Relaxed structures: La3Co4Sn13

One point defect at a time was put into La3Co4Sn13: Sn-on-Co antisite; Sn vacancy (12-fold site). The perfect cell has 40 atoms. Its lattice was held, and the atoms relaxed.

A neutral Sn-on-Co antisite in La3Co4Sn13 (Pm-3n), 40-atom cell, relaxed in PBEsol:
{"group": "R32", "cell": {"a": 13.503, "c": 16.538}, "sites": [["Co", "3b", 0, 0, 0.5], ["Co", "9d", 0, 0.499, 0], ["Co", "9e", 0, 0.4959, 0.5], ["La", "9d", 0, 0.2478, 0], ["La", "9e", 0, 0.7597, 0.5], ["Sn", "3a", 0, 0, 0], ["Sn", "6c", 0, 0, 0.2413], ["Sn", "18f", 0.0019, 0.8316, 0.8963], ["Sn", "18f", 0.0036, 0.1517, 0.4007], ["Sn", "18f", 0.0444, 0.7974, 0.7043], ["Sn", "18f", 0.0491, 0.2582, 0.2026]]}

A neutral Sn vacancy (12-fold site) in La3Co4Sn13 (Pm-3n), 40-atom cell, relaxed in PBEsol:
{"group": "Pm-3", "cell": {"a": 9.548}, "sites": [["Co", "8i", 0.2507, 0.2507, 0.2507], ["La", "6f", 0, 0.5, 0.2543], ["Sn", "1a", 0, 0, 0], ["Sn", "12j", 0, 0.157, 0.3012], ["Sn", "12k", 0.196, 0.3405, 0.5]]}
